Monoclinic Co6Cu3AlIn2 from first principles

Co6Cu3AlIn2 was built from Ni2CuAl (P4/mmm) by replacing Ni by Ag, then replacing 66.7% of the Al by In in an ordered pattern, then replacing Ag by Co.

PBEsol: plane-wave DFT, gave the structure
HSE06: hybrid DFT, at the PBEsol geometry
PET-OMat-S: machine-learned potential, relaxed for itself

Computing times, on virtual CPUs of a shared AMD EPYC server
Method | k-points | One run
PBEsol | 6×6×4 | 1.8 min on 1 CPU
r2SCAN | 6×6×4 | 80 s on 2 CPUs
HSE06 | 6×6×4 | 4.8 min on 8 CPUs
PET-OMat-S | n/a | under 1 s on 1 CPU
One run is the wall time to compute the 12-atom cell from scratch, at fixed geometry with those k-points, plus any analysis of its bands, orbitals and charges, which differs between methods.

HSE06 tends to make a metal's bands too wide and its moments too large, so a GGA is often nearer to measurement. The density of states is a broadened average over interpolated bands, and can be 20% or more from the value at the Fermi level itself. Bulk Co6Cu3AlIn2 was computed with parallel spins. At its relaxed geometry under PBEsol, the lower of two antiparallel starts ends within 15 meV per magnetic atom, so the true order is left open.

Property | Method and value
Formation energy (eV/atom) | PBEsol gives 0.094, PET-OMat-S gives 0.091
Spin moment per atom (μB) | PBEsol gives 0.54, HSE06 gives 0.84
Volume per atom (Å³) | PBEsol gives 12.34, PET-OMat-S gives 12.90
Bulk modulus (GPa) | PBEsol gives 164, PET-OMat-S gives 136
Density of states within 0.4 eV of E_F (states/eV per atom) | PBEsol gives 1.13, HSE06 gives 0.25

It has no band gap in PBEsol, and the states at the Fermi level are mainly Co d. It has none in HSE06 either.

At 0 K, PBEsol finds no imaginary vibration at the zone centre, though r2SCAN in a DFT program finds almost no stiffness against one strain. In PBEsol it is unstable against its elements.

data_Co6Cu3AlIn2
_symmetry_space_group_name_H-M 'C2/m'
_symmetry_Int_Tables_number 12
_cell_length_a 8.967
_cell_length_b 5.202
_cell_length_c 6.347
_cell_angle_alpha 90
_cell_angle_beta 90.5
_cell_angle_gamma 90
loop_
_atom_site_label
_atom_site_fract_x
_atom_site_fract_y
_atom_site_fract_z
In1 0.652 0 0.1523
Al1 0 0 0.5
Co1 0.25 0.25 0.5
Co2 0.4082 0.2694 0.1884
Cu1 0.161 0 0.1727
Cu2 0 0.5 0.5